Relaxed structures: AgCuNiSn

One point defect at a time was put into AgCuNiSn: Ni vacancy; Sn vacancy (next to 2 Cu and 6 Ni); Sn vacancy (next to 6 Cu and 2 Ni). The perfect cell has 32 atoms. Its lattice was held, and the atoms relaxed.

AgCuNiSn (R-3m), relaxed in r2SCAN+rVV10:
{"group": "R-3m", "cell": {"a": 4.365, "c": 21.398}, "sites": [["Ag", "6c", 0, 0, 0.2499], ["Cu", "6c", 0, 0, 0.1241], ["Ni", "6c", 0, 0, 0.3745], ["Sn", "3a", 0, 0, 0], ["Sn", "3b", 0, 0, 0.5]]}

A neutral Ni vacancy in AgCuNiSn (R-3m), 32-atom cell, relaxed in r2SCAN:
{"group": "R3m", "cell": {"a": 8.77, "c": 21.498}, "sites": [["Ag", "3a", 0, 0, 0.2473], ["Ag", "3a", 0, 0, 0.754], ["Ag", "9b", 0.0023, 0.5011, 0.2488], ["Ag", "9b", 0.0176, 0.5088, 0.7511], ["Cu", "3a", 0, 0, 0.3806], ["Cu", "3a", 0, 0, 0.6291], ["Cu", "9b", 0.0006, 0.5003, 0.6235], ["Cu", "9b", 0.0075, 0.5037, 0.374], ["Ni", "3a", 0, 0, 0.8773], ["Ni", "9b", 0.0006, 0.5003, 0.8751], ["Ni", "9b", 0.0095, 0.5047, 0.123], ["Sn", "3a", 0, 0, 0.0003], ["Sn", "3a", 0, 0, 0.5026], ["Sn", "9b", 0.0022, 0.5011, 0.4994], ["Sn", "9b", 0.0048, 0.5024, 0.9997]]}

A neutral Ni vacancy in AgCuNiSn (R-3m), 32-atom cell, relaxed in PBEsol:
{"group": "R3m", "cell": {"a": 8.716, "c": 21.364}, "sites": [["Ag", "3a", 0, 0, 0.2489], ["Ag", "3a", 0, 0, 0.7561], ["Ag", "9b", 0.0044, 0.5022, 0.2485], ["Ag", "9b", 0.0181, 0.509, 0.7502], ["Cu", "3a", 0, 0, 0.3827], ["Cu", "3a", 0, 0, 0.6316], ["Cu", "9b", 0.0038, 0.5019, 0.6225], ["Cu", "9b", 0.0106, 0.5053, 0.3735], ["Ni", "3a", 0, 0, 0.8793], ["Ni", "9b", 0.0024, 0.5012, 0.8744], ["Ni", "9b", 0.0117, 0.5058, 0.1227], ["Sn", "3a", 0, 0, 0.0021], ["Sn", "3a", 0, 0, 0.5043], ["Sn", "9b", 0.0009, 0.5005, 0.4987], ["Sn", "9b", 0.0074, 0.5037, 0.9993]]}

A neutral Ni vacancy in AgCuNiSn (R-3m), 32-atom cell, relaxed in r2SCAN+rVV10:
{"group": "R3m", "cell": {"a": 8.731, "c": 21.398}, "sites": [["Ag", "3a", 0, 0, 0.2463], ["Ag", "3a", 0, 0, 0.7529], ["Ag", "9b", 0.1676, 0.3352, 0.0845], ["Ag", "9b", 0.1754, 0.3508, 0.5822], ["Cu", "3a", 0, 0, 0.3714], ["Cu", "3a", 0, 0, 0.6199], ["Cu", "9b", 0.1669, 0.3338, 0.7097], ["Cu", "9b", 0.1703, 0.3406, 0.9593], ["Ni", "3a", 0, 0, 0.1229], ["Ni", "9b", 0.1667, 0.3334, 0.4581], ["Ni", "9b", 0.1711, 0.3422, 0.2102], ["Sn", "3a", 0, 0, 0.4976], ["Sn", "3a", 0, 0, 0.9995], ["Sn", "9b", 0.1674, 0.3347, 0.8339], ["Sn", "9b", 0.169, 0.338, 0.3336]]}

A neutral Sn vacancy (next to 2 Cu and 6 Ni) in AgCuNiSn (R-3m), 32-atom cell, relaxed in r2SCAN:
31
Lattice="-4.385 7.595 0 -8.77 0 0 4.385 -2.5317 7.1661" pbc="T T T"
Ni -8.783 2.414 0.731
Ni -4.398 2.562 0.732
Ni -10.887 6.385 0.882
Ni -6.679 6.385 0.882
Ag -4.398 5.173 1.567
Ag -6.591 1.3 1.756
Ag -2.205 1.3 1.756
Ag -8.783 4.936 1.771
Cu -0.013 0.043 2.363
Cu -4.398 -0.105 2.474
Cu -6.476 3.839 2.697
Cu -2.32 3.839 2.697
Sn -4.398 2.397 3.476
Sn -8.783 2.598 3.499
Sn -6.564 -1.256 3.567
Sn -2.232 -1.256 3.567
Cu -4.398 4.867 4.309
Cu -6.606 1.358 4.534
Cu -2.19 1.358 4.534
Ag -0.013 -0.132 5.115
Ag -4.398 -0.171 5.253
Ag -6.822 3.953 5.402
Ag -1.974 3.953 5.402
Ni -0.013 2.293 6.119
Ni -4.398 2.558 6.127
Ni -2.184 -1.158 6.298
Ni 2.158 -1.158 6.298
Cu -8.783 5.059 7.048
Sn -4.398 5.078 7.002
Sn -6.552 1.321 7.156
Sn -2.244 1.321 7.156

A neutral Sn vacancy (next to 2 Cu and 6 Ni) in AgCuNiSn (R-3m), 32-atom cell, relaxed in PBEsol:
31
Lattice="-4.3581 7.5485 0 -8.7163 0 0 4.3581 -2.5162 7.1213" pbc="T T T"
Sn -10.865 3.835 0.001
Sn -6.593 3.835 0.001
Ni -8.729 2.355 0.713
Ni -4.371 2.548 0.715
Ni -10.83 6.365 0.878
Ni -6.628 6.365 0.878
Ag -4.371 5.139 1.56
Ag -8.729 4.893 1.731
Ag -6.54 1.304 1.769
Ag -2.202 1.304 1.769
Cu -0.013 0.049 2.34
Cu -4.371 -0.127 2.436
Cu -6.429 3.826 2.686
Cu -2.313 3.826 2.686
Sn -4.371 2.361 3.446
Sn -8.729 2.603 3.474
Sn -6.517 -1.244 3.559
Sn -2.225 -1.244 3.559
Cu -4.371 4.828 4.265
Cu -6.578 1.354 4.519
Cu -2.164 1.354 4.519
Ag -0.013 -0.139 5.09
Ag -4.371 -0.154 5.206
Ag -6.763 3.927 5.363
Ag -1.979 3.927 5.363
Ni -0.013 2.292 6.083
Ni -4.371 2.542 6.072
Ni -2.192 -1.155 6.282
Ni 2.166 -1.155 6.282
Sn -4.371 5.049 6.941
Cu -8.729 4.989 6.981

A neutral Sn vacancy (next to 2 Cu and 6 Ni) in AgCuNiSn (R-3m), 32-atom cell, relaxed in r2SCAN+rVV10:
31
Lattice="-4.3655 7.5612 0 -8.7309 0 0 4.3655 -2.5204 7.1327" pbc="T T T"
Ni -8.744 2.403 0.73
Ni -4.378 2.549 0.733
Ni -10.85 6.36 0.869
Ni -6.638 6.36 0.869
Ag -4.378 5.145 1.572
Ag -6.562 1.293 1.753
Ag -2.195 1.293 1.753
Ag -8.744 4.924 1.762
Cu -0.013 0.04 2.356
Cu -4.378 -0.097 2.467
Cu -6.451 3.82 2.678
Cu -2.305 3.82 2.678
Sn -4.378 2.392 3.46
Sn -8.744 2.591 3.485
Sn -6.532 -1.252 3.551
Sn -2.225 -1.252 3.551
Cu -4.378 4.853 4.294
Cu -6.575 1.347 4.509
Cu -2.182 1.347 4.509
Ag -0.013 -0.125 5.098
Ag -4.378 -0.175 5.227
Ag -6.79 3.934 5.365
Ag -1.967 3.934 5.365
Ni -0.013 2.296 6.102
Ni -4.378 2.545 6.097
Ni -2.176 -1.159 6.272
Ni 2.15 -1.159 6.272
Cu -8.744 5.03 7.01
Sn -4.378 5.053 6.972
Sn -6.522 1.315 7.121
Sn -2.235 1.315 7.121

A neutral Sn vacancy (next to 6 Cu and 2 Ni) in AgCuNiSn (R-3m), 32-atom cell, relaxed in r2SCAN:
31
Lattice="-4.385 7.595 0 -8.77 0 0 4.385 -2.5317 7.1661" pbc="T T T"
Sn -10.872 3.683 0.028
Sn -6.468 3.813 0.041
Ni -10.916 6.156 0.826
Ni -8.61 2.519 0.882
Ni -6.592 6.386 0.89
Ni -4.36 2.459 0.967
Ag -6.534 1.045 1.811
Ag -4.408 5.082 1.817
Ag -2.064 1.318 1.931
Ag -8.728 5.065 1.967
Cu -6.548 3.578 2.64
Cu -4.289 0.013 2.685
Cu -2.222 4.034 2.721
Cu 0.084 -0.075 2.773
Cu -6.457 -1.176 3.532
Sn -0.013 2.557 3.649
Sn -6.554 6.187 3.631
Sn -4.292 2.535 3.654
Cu -4.027 5.174 4.438
Cu -6.527 1.214 4.461
Cu -2.256 1.093 4.615
Ag -4.491 -0.267 5.313
Ag -6.458 3.809 5.317
Ag 0.101 -0.02 5.405
Ag -1.993 3.804 5.356
Ni -2.151 -1.222 6.305
Ni -4.286 2.39 6.335
Ni 0.161 2.484 6.332
Ni 2.144 -1.368 6.453
Sn -8.703 5.019 7.135
Sn -4.399 4.977 7.155

A neutral Sn vacancy (next to 6 Cu and 2 Ni) in AgCuNiSn (R-3m), 32-atom cell, relaxed in PBEsol:
31
Lattice="-4.3581 7.5485 0 -8.7163 0 0 4.3581 -2.5162 7.1213" pbc="T T T"
Sn -10.8 3.638 0.031
Sn -6.415 3.812 0.038
Ni -10.868 6.094 0.835
Ni -8.529 2.506 0.879
Ni -6.558 6.375 0.892
Ni -4.339 2.429 0.964
Ag -6.49 1.016 1.798
Ag -4.41 5.037 1.802
Ag -2.04 1.328 1.908
Ag -8.667 5.034 1.949
Cu -6.516 3.521 2.624
Cu -4.239 0.021 2.666
Cu -2.214 4.039 2.706
Cu 0.079 -0.087 2.754
Cu -6.392 -1.153 3.529
Sn -4.258 2.528 3.636
Sn -0.033 2.554 3.627
Sn -6.525 6.123 3.611
Cu -6.496 1.229 4.433
Cu -3.988 5.157 4.407
Cu -2.244 1.066 4.573
Ag -4.466 -0.25 5.286
Ag -6.405 3.795 5.29
Ag -1.991 3.753 5.33
Ag 0.095 -0.009 5.374
Ni -2.142 -1.194 6.267
Ni -4.265 2.368 6.301
Ni 0.186 2.476 6.291
Ni 2.118 -1.375 6.386
Sn -4.392 4.939 7.106
Sn -8.651 4.993 7.075

A neutral Sn vacancy (next to 6 Cu and 2 Ni) in AgCuNiSn (R-3m), 32-atom cell, relaxed in r2SCAN+rVV10:
31
Lattice="-4.3655 7.5612 0 -8.7309 0 0 4.3655 -2.5204 7.1327" pbc="T T T"
Sn -10.822 3.672 0.026
Sn -6.44 3.795 0.04
Ni -10.867 6.137 0.833
Ni -8.577 2.511 0.878
Ni -6.561 6.35 0.886
Ni -4.337 2.45 0.96
Ag -6.508 1.051 1.806
Ag -4.385 5.059 1.809
Ag -2.058 1.305 1.918
Ag -8.691 5.041 1.966
Cu -6.513 3.575 2.63
Cu -4.281 0.012 2.673
Cu -2.213 3.999 2.703
Cu 0.084 -0.076 2.754
Cu -6.431 -1.186 3.528
Sn -4.275 2.52 3.639
Sn -0.008 2.549 3.63
Sn -6.531 6.163 3.615
Cu -6.494 1.2 4.443
Cu -4.031 5.139 4.422
Cu -2.235 1.102 4.59
Ag -4.458 -0.265 5.287
Ag -6.434 3.789 5.296
Ag -1.982 3.796 5.325
Ag 0.099 -0.023 5.375
Ni -2.134 -1.219 6.278
Ni -4.263 2.385 6.307
Ni 0.155 2.47 6.301
Ni 2.138 -1.354 6.411
Sn -8.664 4.997 7.096
Sn -4.376 4.956 7.124
